Crystal record: Zn6Si2NF (Fm-3m)

Zn6Si2NF was modelled from Ca6Si2NF (Fm-3m) by replacing Ca by Zn.

How was it computed?
r2SCAN: meta-GGA DFT (our DFT code), gave the structure
HSE06: hybrid DFT (VASP), at the r2SCAN geometry
PBEsol: plane-wave DFT (our DFT code), relaxed for itself
PBEsol+U: plane-wave DFT (VASP; U = 5 eV on Zn d), relaxed for itself

Computing times, on virtual CPUs of a shared AMD EPYC server
Method | k-points | One run
r2SCAN (our DFT code) | 5×5×5 | 14 s on 1 CPU
r2SCAN (GPAW) | 5×5×5 | not given
PBEsol (our DFT code) | 5×5×5 | 11 s on 1 CPU
PBEsol+U (VASP) | 5×5×5 | not given
HLE17 (VASP) | 5×5×5 | not given
LAK (VASP) | 5×5×5 | not given
HSE06 (VASP) | 6×6×6 | not given
One run is the wall time to compute the 10-atom cell from scratch, at fixed geometry with those k-points, plus any analysis of its bands, orbitals and charges, which differs between methods. HSE06 (VASP) takes its exact exchange from every second k-point along each axis.

A machine-learned potential finds that this structure, once disturbed, distorts and gains at least 339 meV per atom. HSE06 tends to make a metal's bands too wide and its moments too large, so a GGA is often nearer to measurement. The density of states is a broadened average over interpolated bands, and can be 20% or more from the value at the Fermi level itself.

What does the calculation predict?
Property | Method and value
Formation energy (eV/atom) | r2SCAN gives 0.229, PBEsol gives 0.234
Volume per atom (Å³) | r2SCAN gives 14.55, PBEsol gives 14.41, PBEsol+U gives 13.80
Density of states at E_F (states/eV per atom) | HSE06 gives 0.19
Highest phonon at Γ (cm⁻¹) | PBEsol gives 427

It has no band gap in r2SCAN. It has none in HSE06 either. Local-orbital WC in the program SIESTA disagrees on the formation energy, giving 0.075 eV/atom.

What is known of its stability?
At 0 K, PBEsol finds it unstable against strain. In r2SCAN it is unstable against its elements.

Where are the atoms?
The crystal is cubic, Fm-3m (No. 225), with a = 8.349 Å. Its sites are N 4a (0, 0, 0); F 4b (0, 0, 1/2); Si 8c (1/4, 1/4, 1/4); Zn 24e (0, 0, 0.243).